Relaxed structures: Y2CF2

Films of Y2CF2 with (11-20) faces were cut to different thicknesses. Each has the bulk's composition, and bare surfaces. Indices refer to the conventional cell of the ordered crystal (P-3m1). The in-plane lattice was held at the bulk's, and all atoms relaxed.

Y2CF2 (P-3m1), relaxed in HSE06:
{"group": "P-3m1", "cell": {"a": 3.652, "c": 6.363}, "sites": [["C", "1a", 0, 0, 0], ["F", "2d", "1/3", "2/3", 0.6152], ["Y", "2d", "1/3", "2/3", 0.2119]]}

Y2CF2 (P-3m1), relaxed in PBEsol:
{"group": "P-3m1", "cell": {"a": 3.626, "c": 6.328}, "sites": [["C", "1a", 0, 0, 0], ["F", "2d", "1/3", "2/3", 0.6146], ["Y", "2d", "1/3", "2/3", 0.213]]}

Y2CF2 (P-3m1), relaxed in r2SCAN:
{"group": "P-3m1", "cell": {"a": 3.664, "c": 6.322}, "sites": [["C", "1a", 0, 0, 0], ["F", "2d", "1/3", "2/3", 0.6127], ["Y", "2d", "1/3", "2/3", 0.2141]]}

Y2CF2 (P-3m1), relaxed in r2SCAN+D3(BJ):
{"group": "P-3m1", "cell": {"a": 3.654, "c": 6.296}, "sites": [["C", "1a", 0, 0, 0], ["F", "2d", "1/3", "2/3", 0.6121], ["Y", "2d", "1/3", "2/3", 0.2145]]}

The (11-20) surface of Y2CF2 (P-3m1), 5.4 Å film, relaxed in HSE06:
15
Lattice="6.3667 0 0 0 6.3252 0 0 0 16.6266" pbc="T T F"
F 2.659 1.139 6.412
F 3.708 5.186 6.412
Y 4.969 1.265 6.581
Y 1.397 5.06 6.581
C 0 3.163 6.687
C 0 0 8.313
Y 1.384 2.061 8.313
F 3.931 2.145 8.313
F 2.436 4.181 8.313
Y 4.983 4.264 8.313
C 0 3.163 9.94
Y 4.969 1.265 10.046
Y 1.397 5.06 10.046
F 2.659 1.139 10.214
F 3.708 5.186 10.214

The (11-20) surface of Y2CF2 (P-3m1), 5.4 Å film, relaxed in PBEsol:
15
Lattice="6.3279 0 0 0 6.2812 0 0 0 16.6266" pbc="T T F"
F 2.574 1.079 6.436
F 3.754 5.202 6.436
Y 4.918 1.209 6.598
Y 1.409 5.072 6.598
C 0 3.141 6.695
C 0 0 8.313
Y 1.367 2.058 8.313
F 3.882 2.107 8.313
F 2.446 4.175 8.313
Y 4.961 4.223 8.313
C 0 3.141 9.931
Y 4.918 1.209 10.029
Y 1.409 5.072 10.029
F 2.574 1.079 10.19
F 3.754 5.202 10.19

The (11-20) surface of Y2CF2 (P-3m1), 5.4 Å film, relaxed in r2SCAN:
15
Lattice="6.3215 0 0 0 6.3466 0 0 0 16.6266" pbc="T T F"
F 2.577 1.087 6.424
F 3.744 5.259 6.424
Y 4.915 1.239 6.579
Y 1.406 5.107 6.579
C 0 3.173 6.68
C 0 0 8.313
Y 1.379 2.074 8.313
F 3.871 2.135 8.313
F 2.451 4.211 8.313
Y 4.943 4.273 8.313
C 0 3.173 9.947
Y 4.915 1.239 10.048
Y 1.406 5.107 10.048
F 2.577 1.087 10.202
F 3.744 5.259 10.202

The (11-20) surface of Y2CF2 (P-3m1), 5.4 Å film, relaxed in r2SCAN+D3(BJ):
15
Lattice="6.2966 0 0 0 6.3292 0 0 0 16.6266" pbc="T T F"
F 2.558 1.082 6.416
F 3.738 5.248 6.416
Y 4.893 1.231 6.577
Y 1.404 5.098 6.577
C 0 3.165 6.679
C 0 0 8.313
Y 1.374 2.069 8.313
F 3.848 2.121 8.313
F 2.449 4.208 8.313
Y 4.923 4.26 8.313
C 0 3.165 9.947
Y 4.893 1.231 10.05
Y 1.404 5.098 10.05
F 2.558 1.082 10.211
F 3.738 5.248 10.211

The (11-20) surface of Y2CF2 (P-3m1), 7.3 Å film, relaxed in HSE06:
20
Lattice="6.3667 0 0 0 6.3252 0 0 0 18.4399" pbc="T T F"
F 2.606 1.096 6.439
F 3.761 5.229 6.439
Y 4.959 1.223 6.646
Y 1.408 5.102 6.646
C 0 3.163 6.735
C 0 0 8.078
Y 1.387 2.031 8.163
Y 4.98 4.294 8.163
F 3.933 2.154 8.365
F 2.434 4.172 8.365
F 2.434 1.009 10.075
F 3.933 5.316 10.075
Y 4.98 1.131 10.277
Y 1.387 5.194 10.277
C 0 3.163 10.362
C 0 0 11.705
Y 1.408 1.939 11.794
Y 4.959 4.386 11.794
F 3.761 2.066 12.001
F 2.606 4.259 12.001

The (11-20) surface of Y2CF2 (P-3m1), 7.3 Å film, relaxed in PBEsol:
20
Lattice="6.3279 0 0 0 6.2812 0 0 0 18.4399" pbc="T T F"
F 2.545 1.057 6.455
F 3.782 5.224 6.455
Y 4.914 1.188 6.667
Y 1.413 5.094 6.667
C 0 3.141 6.75
C 0 0 8.123
Y 1.378 2.029 8.185
Y 4.95 4.252 8.185
F 3.89 2.127 8.357
F 2.438 4.154 8.357
F 2.438 1.013 10.083
F 3.89 5.268 10.083
Y 4.95 1.112 10.255
C 0 3.141 10.317
Y 1.378 5.17 10.255
C 0 0 11.69
Y 1.413 1.953 11.773
Y 4.914 4.328 11.773
F 3.782 2.083 11.985
F 2.545 4.198 11.985

The (11-20) surface of Y2CF2 (P-3m1), 7.3 Å film, relaxed in r2SCAN:
20
Lattice="6.3215 0 0 0 6.3466 0 0 0 18.4399" pbc="T T F"
F 2.559 1.073 6.427
F 3.763 5.274 6.427
Y 4.911 1.211 6.636
Y 1.411 5.135 6.636
C 0 3.173 6.729
C 0 0 8.095
Y 1.387 2.046 8.169
Y 4.935 4.3 8.169
F 3.881 2.152 8.351
F 2.441 4.195 8.351
F 2.441 1.022 10.089
F 3.881 5.325 10.089
Y 4.935 1.127 10.271
C 0 3.173 10.344
Y 1.387 5.22 10.271
C 0 0 11.711
Y 1.411 1.962 11.804
Y 4.911 4.384 11.804
F 3.763 2.1 12.013
F 2.559 4.246 12.013

The (11-20) surface of Y2CF2 (P-3m1), 7.3 Å film, relaxed in r2SCAN+D3(BJ):
20
Lattice="6.2966 0 0 0 6.3292 0 0 0 18.4399" pbc="T T F"
F 2.542 1.068 6.421
F 3.755 5.261 6.421
Y 4.889 1.204 6.633
Y 1.407 5.125 6.633
C 0 3.165 6.727
C 0 0 8.104
Y 1.381 2.044 8.174
Y 4.915 4.286 8.174
F 3.86 2.141 8.348
F 2.437 4.188 8.348
F 2.437 1.024 10.092
F 3.86 5.306 10.092
Y 4.915 1.121 10.266
C 0 3.165 10.336
Y 1.381 5.208 10.266
C 0 0 11.713
Y 1.407 1.96 11.807
Y 4.889 4.369 11.807
F 3.755 2.096 12.019
F 2.542 4.233 12.019

The (11-20) surface of Y2CF2 (P-3m1), 9.1 Å film, relaxed in HSE06:
25
Lattice="6.3667 0 0 0 6.3252 0 0 0 20.2532" pbc="T T F"
F 2.604 1.094 6.427
F 3.762 5.231 6.427
Y 4.951 1.218 6.612
Y 1.416 5.107 6.612
C 0 3.163 6.695
C 0 0 8.174
Y 1.372 2.082 8.23
Y 4.995 4.243 8.23
F 3.914 2.109 8.356
F 2.452 4.217 8.356
F 2.41 0.997 10.127
Y 5.05 1.109 10.127
C 0 3.163 10.127
Y 1.317 5.216 10.127
F 3.957 5.328 10.127
F 3.914 2.109 11.897
F 2.452 4.217 11.897
Y 1.372 2.082 12.023
Y 4.995 4.243 12.023
C 0 0 12.079
Y 4.951 1.218 13.642
C 0 3.163 13.558
Y 1.416 5.107 13.642
F 2.604 1.094 13.826
F 3.762 5.231 13.826

The (11-20) surface of Y2CF2 (P-3m1), 9.1 Å film, relaxed in PBEsol:
25
Lattice="6.3279 0 0 0 6.2812 0 0 0 20.2532" pbc="T T F"
F 2.544 1.057 6.451
F 3.784 5.224 6.451
Y 4.906 1.183 6.636
Y 1.422 5.098 6.636
C 0 3.141 6.718
C 0 0 8.206
Y 1.366 2.074 8.249
Y 4.962 4.208 8.249
F 3.88 2.089 8.354
F 2.448 4.193 8.354
F 2.415 1.002 10.127
Y 5.009 1.089 10.127
C 0 3.141 10.127
Y 1.319 5.192 10.127
F 3.913 5.279 10.127
F 3.88 2.089 11.899
F 2.448 4.193 11.899
C 0 0 12.048
Y 1.366 2.074 12.004
Y 4.962 4.208 12.004
C 0 3.141 13.536
Y 4.906 1.183 13.618
Y 1.422 5.098 13.618
F 2.544 1.057 13.803
F 3.784 5.224 13.803

The (11-20) surface of Y2CF2 (P-3m1), 9.1 Å film, relaxed in r2SCAN:
25
Lattice="6.3215 0 0 0 6.3466 0 0 0 20.2532" pbc="T T F"
F 2.553 1.069 6.417
F 3.768 5.278 6.417
Y 4.904 1.207 6.597
Y 1.418 5.14 6.597
C 0 3.173 6.685
C 0 0 8.181
Y 1.374 2.093 8.226
Y 4.947 4.254 8.226
F 3.868 2.114 8.336
F 2.454 4.232 8.336
F 2.427 1.014 10.127
Y 4.993 1.107 10.127
C 0 3.173 10.127
Y 1.329 5.24 10.127
F 3.894 5.333 10.127
F 3.868 2.114 11.917
F 2.454 4.232 11.917
Y 1.374 2.093 12.027
Y 4.947 4.254 12.027
C 0 0 12.072
C 0 3.173 13.568
Y 4.904 1.207 13.656
Y 1.418 5.14 13.656
F 2.553 1.069 13.837
F 3.768 5.278 13.837

The (11-20) surface of Y2CF2 (P-3m1), 9.1 Å film, relaxed in r2SCAN+D3(BJ):
25
Lattice="6.2966 0 0 0 6.3292 0 0 0 20.2532" pbc="T T F"
F 2.537 1.065 6.413
F 3.76 5.264 6.413
Y 4.883 1.201 6.597
Y 1.414 5.128 6.597
C 0 3.165 6.685
C 0 0 8.187
Y 1.37 2.088 8.231
Y 4.927 4.241 8.231
F 3.848 2.106 8.335
F 2.448 4.224 8.335
F 2.423 1.014 10.127
Y 4.97 1.101 10.127
C 0 3.165 10.127
Y 1.326 5.228 10.127
F 3.874 5.315 10.127
F 3.848 2.106 11.918
F 2.448 4.224 11.918
Y 1.37 2.088 12.022
Y 4.927 4.241 12.022
C 0 0 12.066
C 0 3.165 13.568
Y 4.883 1.201 13.656
Y 1.414 5.128 13.656
F 2.537 1.065 13.841
F 3.76 5.264 13.841

The (11-20) surface of Y2CF2 (P-3m1), 10.9 Å film, relaxed in HSE06:
30
Lattice="6.3667 0 0 0 6.3252 0 0 0 22.0665" pbc="T T F"
F 2.594 1.085 6.428
F 3.773 5.24 6.428
Y 4.955 1.214 6.625
Y 1.412 5.111 6.625
C 0 3.163 6.713
C 0 0 8.129
Y 1.382 2.065 8.195
Y 4.985 4.26 8.195
F 3.921 2.124 8.345
F 2.446 4.202 8.345
F 2.448 1.031 10.125
F 3.919 5.294 10.125
Y 5.023 1.082 10.185
C 0 3.163 10.207
Y 1.343 5.244 10.185
C 0 0 11.859
Y 1.343 2.081 11.881
F 3.919 2.131 11.942
F 2.448 4.194 11.942
Y 5.023 4.244 11.881
F 2.446 1.039 13.721
F 3.921 5.286 13.721
Y 4.985 1.097 13.872
C 0 3.163 13.937
Y 1.382 5.228 13.872
C 0 0 15.354
Y 1.412 1.949 15.442
Y 4.955 4.376 15.442
F 3.773 2.078 15.638
F 2.594 4.247 15.638

The (11-20) surface of Y2CF2 (P-3m1), 10.9 Å film, relaxed in PBEsol:
30
Lattice="6.3279 0 0 0 6.2812 0 0 0 22.0665" pbc="T T F"
F 2.541 1.053 6.457
F 3.787 5.228 6.457
Y 4.912 1.183 6.656
C 0 3.141 6.745
Y 1.416 5.099 6.656
C 0 0 8.171
Y 1.376 2.055 8.225
Y 4.951 4.226 8.225
F 3.885 2.102 8.355
F 2.443 4.179 8.355
F 2.44 1.026 10.132
F 3.888 5.255 10.132
Y 4.986 1.068 10.187
C 0 3.141 10.203
Y 1.342 5.213 10.187
C 0 0 11.863
Y 1.342 2.073 11.879
F 3.888 2.115 11.934
F 2.44 4.167 11.934
Y 4.986 4.209 11.879
F 2.443 1.039 13.711
F 3.885 5.242 13.711
Y 4.951 1.085 13.841
Y 1.376 5.196 13.841
C 0 3.141 13.895
C 0 0 15.322
Y 1.416 1.958 15.41
Y 4.912 4.323 15.41
F 3.787 2.088 15.609
F 2.541 4.194 15.609

The (11-20) surface of Y2CF2 (P-3m1), 10.9 Å film, relaxed in r2SCAN:
30
Lattice="6.3215 0 0 0 6.3466 0 0 0 22.0665" pbc="T T F"
F 2.551 1.066 6.411
F 3.77 5.28 6.411
Y 4.908 1.205 6.606
Y 1.413 5.141 6.606
C 0 3.173 6.7
C 0 0 8.133
Y 1.384 2.076 8.191
Y 4.938 4.27 8.191
F 3.874 2.127 8.327
F 2.448 4.22 8.327
F 2.449 1.038 10.121
F 3.872 5.309 10.121
Y 4.972 1.082 10.178
C 0 3.173 10.201
Y 1.349 5.264 10.178
C 0 0 11.865
Y 1.349 2.091 11.888
F 3.872 2.136 11.946
F 2.449 4.211 11.946
Y 4.972 4.255 11.888
F 2.448 1.047 13.739
F 3.874 5.3 13.739
Y 4.938 1.097 13.876
C 0 3.173 13.934
Y 1.384 5.25 13.876
C 0 0 15.366
Y 1.413 1.968 15.46
Y 4.908 4.378 15.46
F 3.77 2.107 15.655
F 2.551 4.24 15.655

The (11-20) surface of Y2CF2 (P-3m1), 10.9 Å film, relaxed in r2SCAN+D3(BJ):
30
Lattice="6.2966 0 0 0 6.3292 0 0 0 22.0665" pbc="T T F"
F 2.536 1.063 6.409
F 3.761 5.266 6.409
Y 4.887 1.2 6.608
Y 1.41 5.129 6.608
C 0 3.165 6.703
C 0 0 8.142
Y 1.379 2.072 8.199
Y 4.918 4.257 8.199
F 3.854 2.117 8.329
F 2.443 4.212 8.329
F 2.442 1.036 10.122
F 3.854 5.293 10.122
Y 4.951 1.078 10.177
C 0 3.165 10.199
Y 1.346 5.251 10.177
C 0 0 11.868
Y 1.346 2.087 11.889
F 3.854 2.128 11.944
F 2.442 4.201 11.944
Y 4.951 4.242 11.889
F 2.443 1.047 13.737
F 3.854 5.282 13.737
Y 4.918 1.093 13.868
C 0 3.165 13.924
Y 1.379 5.236 13.868
C 0 0 15.364
Y 1.41 1.965 15.458
Y 4.887 4.364 15.458
F 3.761 2.101 15.657
F 2.536 4.228 15.657
